Relaxed structures: W2TiMoTe8

A uniaxial stress strained W2TiMoTe8 along [11-20]. Positive strain is tensile. The atoms and the rest of the lattice relaxed, so that the only stress is the imposed one.

W2TiMoTe8 (P-6m2), -1.5% uniaxial strain along [11-20], relaxed in r2SCAN+rVV10:
{"group": "Amm2", "cell": {"a": 28.331, "b": 3.532, "c": 6.233}, "sites": [["Mo", "2a", 0, 0, 0.3328], ["Te", "4c", 0.063, 0, 0.6648], ["Te", "4c", 0.1862, 0, 0.3348], ["Te", "4c", 0.3125, 0, 0.3347], ["Te", "4c", 0.4358, 0, 0.6644], ["Ti", "2b", 0.5, 0, 0.3367], ["W", "4c", 0.2493, 0, 0.6667]]}

W2TiMoTe8 (P-6m2), -1.5% uniaxial strain along [11-20], relaxed in rVV10:
{"group": "Amm2", "cell": {"a": 28.418, "b": 3.584, "c": 6.327}, "sites": [["Mo", "2a", 0, 0, 0.3328], ["Te", "4c", 0.0639, 0, 0.6647], ["Te", "4c", 0.1852, 0, 0.3349], ["Te", "4c", 0.3135, 0, 0.3349], ["Te", "4c", 0.435, 0, 0.6637], ["Ti", "2b", 0.5, 0, 0.3374], ["W", "4c", 0.2494, 0, 0.6667]]}

W2TiMoTe8 (P-6m2), -0.75% uniaxial strain along [11-20], relaxed in r2SCAN+rVV10:
{"group": "Amm2", "cell": {"a": 28.282, "b": 3.559, "c": 6.223}, "sites": [["Mo", "2a", 0, 0, 0.3331], ["Te", "4c", 0.063, 0, 0.6657], ["Te", "4c", 0.1862, 0, 0.3339], ["Te", "4c", 0.3124, 0, 0.334], ["Te", "4c", 0.4359, 0, 0.6657], ["Ti", "2b", 0.5, 0, 0.3351], ["W", "4c", 0.2493, 0, 0.6666]]}

W2TiMoTe8 (P-6m2), -0.75% uniaxial strain along [11-20], relaxed in rVV10:
{"group": "Amm2", "cell": {"a": 28.352, "b": 3.612, "c": 6.316}, "sites": [["Mo", "2a", 0, 0, 0.3331], ["Te", "4c", 0.0639, 0, 0.6657], ["Te", "4c", 0.1854, 0, 0.3342], ["Te", "4c", 0.3136, 0, 0.3342], ["Te", "4c", 0.4351, 0, 0.6649], ["Ti", "2b", 0.5, 0, 0.3355], ["W", "4c", 0.2495, 0, 0.6668]]}

W2TiMoTe8 (P-6m2), +0.75% uniaxial strain along [11-20], relaxed in r2SCAN+rVV10:
{"group": "Amm2", "cell": {"a": 28.196, "b": 3.613, "c": 6.198}, "sites": [["Mo", "2a", 0, 0, 0.6666], ["Te", "4c", 0.0629, 0, 0.3325], ["Te", "4c", 0.1863, 0, 0.6674], ["Te", "4c", 0.3124, 0, 0.6674], ["Te", "4c", 0.4359, 0, 0.3321], ["Ti", "2b", 0.5, 0, 0.6675], ["W", "4c", 0.2493, 0, 0.3334]]}

W2TiMoTe8 (P-6m2), +0.75% uniaxial strain along [11-20], relaxed in rVV10:
{"group": "Amm2", "cell": {"a": 28.252, "b": 3.666, "c": 6.289}, "sites": [["Mo", "2a", 0, 0, 0.6663], ["Te", "4c", 0.0639, 0, 0.3322], ["Te", "4c", 0.1855, 0, 0.6675], ["Te", "4c", 0.3137, 0, 0.6675], ["Te", "4c", 0.4352, 0, 0.3321], ["Ti", "2b", 0.5, 0, 0.6683], ["W", "4c", 0.2496, 0, 0.3334]]}

W2TiMoTe8 (P-6m2), +1.5% uniaxial strain along [11-20], relaxed in r2SCAN+rVV10:
{"group": "Amm2", "cell": {"a": 28.156, "b": 3.64, "c": 6.186}, "sites": [["Mo", "2a", 0, 0, 0.6666], ["Te", "4c", 0.0629, 0, 0.3319], ["Te", "4c", 0.1863, 0, 0.6682], ["Te", "4c", 0.3123, 0, 0.6682], ["Te", "4c", 0.436, 0, 0.331], ["Ti", "2b", 0.5, 0, 0.6678], ["W", "4c", 0.2493, 0, 0.3334]]}

W2TiMoTe8 (P-6m2), +1.5% uniaxial strain along [11-20], relaxed in rVV10:
{"group": "Amm2", "cell": {"a": 28.208, "b": 3.693, "c": 6.275}, "sites": [["Mo", "2a", 0, 0, 0.6659], ["Te", "4c", 0.0639, 0, 0.3311], ["Te", "4c", 0.1856, 0, 0.6684], ["Te", "4c", 0.3137, 0, 0.6684], ["Te", "4c", 0.4352, 0, 0.331], ["Ti", "2b", 0.5, 0, 0.669], ["W", "4c", 0.2496, 0, 0.3336]]}

W2TiMoTe8 (P-6m2), +1.5% uniaxial strain along [11-20], other dimensions held, relaxed in r2SCAN+rVV10:
{"group": "Amm2", "cell": {"a": 28.234, "b": 3.64, "c": 6.211}, "sites": [["Mo", "2a", 0, 0, 0.666], ["Te", "4c", 0.0627, 0, 0.3315], ["Te", "4c", 0.1866, 0, 0.6681], ["Te", "4c", 0.3121, 0, 0.6681], ["Te", "4c", 0.4362, 0, 0.3318], ["Ti", "2b", 0.5, 0, 0.6676], ["W", "4c", 0.2493, 0, 0.3336]]}

W2TiMoTe8 (P-6m2), +1.5% uniaxial strain along [11-20], other dimensions held, relaxed in rVV10:
{"group": "Amm2", "cell": {"a": 28.298, "b": 3.693, "c": 6.303}, "sites": [["Mo", "2a", 0, 0, 0.6663], ["Te", "4c", 0.0636, 0, 0.3318], ["Te", "4c", 0.1859, 0, 0.6679], ["Te", "4c", 0.3134, 0, 0.6679], ["Te", "4c", 0.4355, 0, 0.3316], ["Ti", "2b", 0.5, 0, 0.6684], ["W", "4c", 0.2496, 0, 0.3334]]}
